Tetragonal Nd2TiAlO6 from first principles

This crystal was derived from La2FeAlO6 (P4/mmm; itself made from LaAlO3 by substitution) by replacing Fe by Ti, then replacing La by Nd.

We optimised the atoms and lattice with plane-wave PBE in VASP, keeping the symmetry. For comparison we relaxed it with the machine-learned potential MACE-MPA-0.

Computing times, on virtual CPUs of a shared server
Method | k-points | One run
PBE (VASP) | 8×8×4 | 8.5 min on 2 CPUs
MACE-MPA-0 | n/a | under 1 s on 1 CPU
One run is the wall time to compute the 10-atom cell from scratch, at fixed geometry with those k-points, plus any analysis of its bands, orbitals and charges, which differs between methods.

A machine-learned potential finds that this structure, once disturbed, distorts and gains at least 72 meV per atom. PBE often misses the gap of magnetic compounds like this one. PBE: Without U the 4f levels lie too near the Fermi level. Bulk Nd2TiAlO6 was computed with parallel spins. At its relaxed geometry under PBE, one antiparallel start ends about 45 meV per magnetic atom lower, so the moment, gap and stability given are not the ground state's.

Property | Method and value
Formation energy (eV/atom) | PBE gives −3.228, MACE-MPA-0 gives −3.280
Spin moment per atom (μB) | PBE gives 0.68
Volume per atom (Å³) | PBE gives 11.49, MACE-MPA-0 gives 11.54
Bulk modulus (GPa) | MACE-MPA-0 gives 188

It has no band gap in PBE, and the states at the Fermi level are mainly Nd f.

At 0 K, MACE-MPA-0 finds it unstable, with imaginary vibration in a supercell of 40 atoms (down to 213i cm⁻¹).

The crystal is tetragonal (P4/mmm). Its primitive cell in JSON:
{"lattice_angstrom": [[3.8679, 0.0, 0.0], [0.0, 3.8679, 0.0], [0.0, 0.0, 7.6788]], "species": ["O", "O", "O", "O", "O", "O", "Al", "Ti", "Nd", "Nd"], "fractional": [[0.5, 0.0, 0.0], [0.0, 0.5, 0.0], [0.0, 0.0, 0.2547], [0.5, 0.0, 0.5], [0.0, 0.5, 0.5], [0.0, 0.0, 0.7453], [0.0, 0.0, 0.5], [0.0, 0.0, 0.0], [0.5, 0.5, 0.2624], [0.5, 0.5, 0.7376]]}